Relaxed structures: ScVGe4

In ScVGe4, every Sc atom was replaced by Zr, La or Lu. Each began in the structure of ScVGe4, and the atoms and the lattice relaxed within its symmetry.

LuVGe4 (F222), held on the lattice of ScVGe4, relaxed in PBEsol (VASP):
{"group": "F222", "cell": {"a": 5.019, "b": 8.587, "c": 8.822}, "sites": [["Ge", "8f", 0, 0.1631, 0], ["Ge", "8i", 0.25, 0.0874, 0.25], ["Lu", "4b", 0, 0, 0.5], ["V", "4d", 0.25, 0.25, 0.75]]}
